Relaxed structures: YAlO3

Biaxial strain was applied to YAlO3 in the (0001) plane. Positive strain is tensile. Indices refer to the conventional cell of the ordered crystal (R-3c). The atoms and the rest of the lattice relaxed, so that the only stress is the imposed one.

YAlO3 (R-3c), +1.5% biaxial strain in the (0001) plane, other dimensions held, relaxed in PBEsol (VASP):
{"group": "R-3c", "cell": {"a": 5.335, "c": 12.597}, "sites": [["Al", "6b", 0, 0, 0], ["O", "18e", 0, 0.4214, 0.25], ["Y", "6a", 0, 0, 0.25]]}
